Relaxed structures: GaAl3N4

Biaxial strain was applied to GaAl3N4 in the (0001) plane. Positive strain is tensile. Indices refer to the conventional cell of the ordered crystal (R-3m). On the cubic axes of the simpler crystal in which Al and Ga aren't told apart, (0001) is of the type {111}. The atoms and the rest of the lattice relaxed, so that the only stress is the imposed one.

GaAl3N4 (R-3m), relaxed in TM (VASP):
{"group": "R-3m", "cell": {"a": 2.889, "c": 28.341}, "sites": [["Al", "3a", 0, 0, 0], ["Al", "6c", 0, 0, 0.2513], ["Ga", "3b", 0, 0, 0.5], ["N", "6c", 0, 0, 0.1222], ["N", "6c", 0, 0, 0.3743]]}

GaAl3N4 (R-3m), -1% biaxial strain in the (0001) plane, relaxed in r2SCAN (VASP):
{"group": "R-3m", "cell": {"a": 2.858, "c": 28.37}, "sites": [["Al", "3a", 0, 0, 0], ["Al", "6c", 0, 0, 0.2512], ["Ga", "3b", 0, 0, 0.5], ["N", "6c", 0, 0, 0.1225], ["N", "6c", 0, 0, 0.3744]]}

GaAl3N4 (R-3m), -1% biaxial strain in the (0001) plane, relaxed in PBEsol (Quantum ESPRESSO):
{"group": "R-3m", "cell": {"a": 2.863, "c": 28.413}, "sites": [["Al", "3a", 0, 0, 0], ["Al", "6c", 0, 0, 0.2512], ["Ga", "3b", 0, 0, 0.5], ["N", "6c", 0, 0, 0.1226], ["N", "6c", 0, 0, 0.3744]]}

GaAl3N4 (R-3m), -1% biaxial strain in the (0001) plane, relaxed in TM (VASP):
{"group": "R-3m", "cell": {"a": 2.861, "c": 28.406}, "sites": [["Al", "3a", 0, 0, 0], ["Al", "6c", 0, 0, 0.2513], ["Ga", "3b", 0, 0, 0.5], ["N", "6c", 0, 0, 0.1222], ["N", "6c", 0, 0, 0.3743]]}

GaAl3N4 (R-3m), -2% biaxial strain in the (0001) plane, relaxed in r2SCAN (VASP):
{"group": "R-3m", "cell": {"a": 2.829, "c": 28.427}, "sites": [["Al", "3a", 0, 0, 0], ["Al", "6c", 0, 0, 0.2513], ["Ga", "3b", 0, 0, 0.5], ["N", "6c", 0, 0, 0.1224], ["N", "6c", 0, 0, 0.3743]]}

GaAl3N4 (R-3m), -2% biaxial strain in the (0001) plane, relaxed in PBEsol (Quantum ESPRESSO):
{"group": "R-3m", "cell": {"a": 2.834, "c": 28.476}, "sites": [["Al", "3a", 0, 0, 0], ["Al", "6c", 0, 0, 0.2512], ["Ga", "3b", 0, 0, 0.5], ["N", "6c", 0, 0, 0.1226], ["N", "6c", 0, 0, 0.3744]]}

GaAl3N4 (R-3m), -2% biaxial strain in the (0001) plane, relaxed in TM (VASP):
{"group": "R-3m", "cell": {"a": 2.832, "c": 28.476}, "sites": [["Al", "3a", 0, 0, 0], ["Al", "6c", 0, 0, 0.2514], ["Ga", "3b", 0, 0, 0.5], ["N", "6c", 0, 0, 0.1221], ["N", "6c", 0, 0, 0.3743]]}

GaAl3N4 (R-3m), -3% biaxial strain in the (0001) plane, relaxed in r2SCAN (VASP):
{"group": "R-3m", "cell": {"a": 2.8, "c": 28.486}, "sites": [["Al", "3a", 0, 0, 0], ["Al", "6c", 0, 0, 0.2513], ["Ga", "3b", 0, 0, 0.5], ["N", "6c", 0, 0, 0.1224], ["N", "6c", 0, 0, 0.3743]]}

GaAl3N4 (R-3m), -3% biaxial strain in the (0001) plane, relaxed in PBEsol (Quantum ESPRESSO):
{"group": "R-3m", "cell": {"a": 2.805, "c": 28.54}, "sites": [["Al", "3a", 0, 0, 0], ["Al", "6c", 0, 0, 0.2513], ["Ga", "3b", 0, 0, 0.5], ["N", "6c", 0, 0, 0.1225], ["N", "6c", 0, 0, 0.3743]]}

GaAl3N4 (R-3m), -3% biaxial strain in the (0001) plane, relaxed in TM (VASP):
{"group": "R-3m", "cell": {"a": 2.803, "c": 28.542}, "sites": [["Al", "3a", 0, 0, 0], ["Al", "6c", 0, 0, 0.2514], ["Ga", "3b", 0, 0, 0.5], ["N", "6c", 0, 0, 0.1221], ["N", "6c", 0, 0, 0.3743]]}

GaAl3N4 (R-3m), -3% biaxial strain in the (0001) plane, other dimensions held, relaxed in r2SCAN (VASP):
{"group": "R-3m", "cell": {"a": 2.8, "c": 28.313}, "sites": [["Al", "3a", 0, 0, 0], ["Al", "6c", 0, 0, 0.2513], ["Ga", "3b", 0, 0, 0.5], ["N", "6c", 0, 0, 0.1224], ["N", "6c", 0, 0, 0.3743]]}

GaAl3N4 (R-3m), -3% biaxial strain in the (0001) plane, other dimensions held, relaxed in PBEsol (Quantum ESPRESSO):
{"group": "R-3m", "cell": {"a": 2.805, "c": 28.352}, "sites": [["Al", "3a", 0, 0, 0], ["Al", "6c", 0, 0, 0.2513], ["Ga", "3b", 0, 0, 0.5], ["N", "6c", 0, 0, 0.1225], ["N", "6c", 0, 0, 0.3743]]}

GaAl3N4 (R-3m), -3% biaxial strain in the (0001) plane, other dimensions held, relaxed in TM (VASP):
{"group": "R-3m", "cell": {"a": 2.803, "c": 28.341}, "sites": [["Al", "3a", 0, 0, 0], ["Al", "6c", 0, 0, 0.2514], ["Ga", "3b", 0, 0, 0.5], ["N", "6c", 0, 0, 0.1221], ["N", "6c", 0, 0, 0.3743]]}
